Sc3Ir2Sn (P4/mmm)

The starting structure is a calculated one from the Alexandria database (agm005778400).

Method
Our DFT code relaxed the cell in r2SCAN, with our DFT code's soft PAW datasets, plane waves to 500 eV, Gaussian smearing of 0.1 eV. That geometry also served for the hybrid HSE06 (our DFT code) and the hybrid HISS+SOC (our DFT code). A copy was also relaxed with PBEsol (our DFT code).

Computing times, on virtual CPUs of a shared Intel Xeon server
Method | k-points | One run
r2SCAN (our DFT code) | 12×12×3 | 62 s on 1 CPU
r2SCAN (VASP) | 12×12×3 | not given
PBEsol (our DFT code) | 12×12×3 | 27 s on 1 CPU
r2SCAN+D3(BJ)-ATM (our DFT code) | 12×12×3 | 25 s on 1 CPU
HSE06 (our DFT code) | 11×11×3 | 49 s on 6 CPUs
HISS+SOC (our DFT code) | 11×11×3 | 1.9 min on 16 CPUs
One run is the wall time to compute the 6-atom cell from scratch, at fixed geometry with those k-points, plus any analysis of its bands, orbitals and charges, which differs between methods.

HSE06 tends to make a metal's bands too wide and its moments too large, so a GGA is often nearer to measurement. HISS+SOC tends to make a metal's bands too wide and its moments too large, so a GGA is often nearer to measurement. HISS is a doubly range-separated hybrid on PBE, with exact exchange only at middle range. The density of states is a broadened average over interpolated bands, and can be 20% or more from the value at the Fermi level itself.

Properties
Property | Method and value
Formation energy (eV/atom) | r2SCAN gives −0.963, PBEsol gives −0.886
Volume per atom (Å³) | r2SCAN gives 18.81, PBEsol gives 18.29
Bulk modulus (GPa) | PBEsol gives 115
Density of states at E_F (states/eV per atom) | r2SCAN gives 0.36, HSE06 gives 0.25, PBEsol gives 0.43, HISS+SOC gives 0.24
Shear modulus (GPa) | PBEsol gives 54
Debye temperature from elasticity (K) | PBEsol gives 298
Highest phonon at Γ (cm⁻¹) | PBEsol gives 321

It has no band gap in r2SCAN. It has none in HSE06 or HISS+SOC either.

Stability
At 0 K, PBEsol finds no imaginary vibration at the zone centre.

Structure
data_Sc3Ir2Sn
_symmetry_space_group_name_H-M 'P4/mmm'
_symmetry_Int_Tables_number 123
_cell_length_a 3.134
_cell_length_b 3.134
_cell_length_c 11.487
_cell_angle_alpha 90
_cell_angle_beta 90
_cell_angle_gamma 90
loop_
_atom_site_label
_atom_site_fract_x
_atom_site_fract_y
_atom_site_fract_z
Sc1 0 0 0
Sc2 0 0 0.292
Sn1 0.5 0.5 0.5
Ir1 0.5 0.5 0.1495